Relaxed structures: Li2Mn3F8

In Li2Mn3F8, every Mn atom was replaced by Mg, Co or Ni. Each began in the structure of Li2Mn3F8, and the atoms and the lattice relaxed within its symmetry.

Li2Mn3F8 (R-3m), spin-polarized, unstable to distortion according to a learned potential, relaxed in rev-vdW-DF2 (VASP):
{"group": "R-3m", "cell": {"a": 6.269, "c": 15.12}, "sites": [["F", "6c", 0, 0, 0.4045], ["F", "18h", 0.0055, 0.5027, 0.4087], ["Li", "6c", 0, 0, 0.1187], ["Mn", "9e", 0, 0.5, 0]]}

Li2Mg3F8 (R-3m), held on the lattice of Li2Mn3F8, relaxed in rev-vdW-DF2 (VASP):
{"group": "R-3m", "cell": {"a": 6.27, "c": 15.12}, "sites": [["F", "6c", 0, 0, 0.3953], ["F", "18h", 0.0146, 0.5073, 0.4014], ["Li", "6c", 0, 0, 0.1062], ["Mg", "9e", 0, 0.5, 0]]}
